Relaxed structures: Co4GaAl3

In Co4GaAl3, a fraction x of the Al atoms was replaced by Sn. Every composition used one cell of 8 atoms with 3 of these sites, and the atoms and the lattice relaxed.

Co4GaAl3 (Pmmm), relaxed in HSE06:
{"group": "Pmmm", "cell": {"a": 2.821, "b": 3.98, "c": 7.962}, "sites": [["Al", "1h", 0.5, 0.5, 0.5], ["Al", "2s", 0.5, 0, 0.2517], ["Co", "1a", 0, 0, 0], ["Co", "1c", 0, 0, 0.5], ["Co", "2r", 0, 0.5, 0.2515], ["Ga", "1f", 0.5, 0.5, 0]]}

Co4GaAl2Sn (Pmmm), spin-polarized, relaxed in PBEsol:
{"group": "Pmmm", "cell": {"a": 2.94, "b": 4.086, "c": 8.16}, "sites": [["Al", "2s", 0.5, 0, 0.2409], ["Co", "1a", 0, 0, 0], ["Co", "1c", 0, 0, 0.5], ["Co", "2r", 0, 0.5, 0.2383], ["Ga", "1f", 0.5, 0.5, 0], ["Sn", "1h", 0.5, 0.5, 0.5]]}

Co4GaAl2Sn (Pmmm), spin-polarized, relaxed in r2SCAN+rVV10:
{"group": "Pmmm", "cell": {"a": 2.941, "b": 4.093, "c": 8.173}, "sites": [["Al", "2s", 0.5, 0, 0.2409], ["Co", "1a", 0, 0, 0], ["Co", "1c", 0, 0, 0.5], ["Co", "2r", 0, 0.5, 0.2378], ["Ga", "1f", 0.5, 0.5, 0], ["Sn", "1h", 0.5, 0.5, 0.5]]}

Co4GaAl2Sn (Pmmm), spin-polarized, relaxed in HSE06 (doubtful):
{"group": "Pmmm", "cell": {"a": 2.958, "b": 4.123, "c": 8.265}, "sites": [["Al", "2s", 0.5, 0, 0.2399], ["Co", "1a", 0, 0, 0], ["Co", "1c", 0, 0, 0.5], ["Co", "2r", 0, 0.5, 0.2398], ["Ga", "1f", 0.5, 0.5, 0], ["Sn", "1h", 0.5, 0.5, 0.5]]}

Co4GaSn3 (Pmmm), spin-polarized, relaxed in PBEsol:
{"group": "Pmmm", "cell": {"a": 3.056, "b": 4.293, "c": 8.62}, "sites": [["Co", "1a", 0, 0, 0], ["Co", "1c", 0, 0, 0.5], ["Co", "2r", 0, 0.5, 0.2344], ["Ga", "1f", 0.5, 0.5, 0], ["Sn", "1h", 0.5, 0.5, 0.5], ["Sn", "2s", 0.5, 0, 0.2419]]}

Co4GaSn3 (Pmmm), spin-polarized, relaxed in r2SCAN+rVV10:
{"group": "Pmmm", "cell": {"a": 3.073, "b": 4.299, "c": 8.615}, "sites": [["Co", "1a", 0, 0, 0], ["Co", "1c", 0, 0, 0.5], ["Co", "2r", 0, 0.5, 0.2402], ["Ga", "1f", 0.5, 0.5, 0], ["Sn", "1h", 0.5, 0.5, 0.5], ["Sn", "2s", 0.5, 0, 0.2405]]}
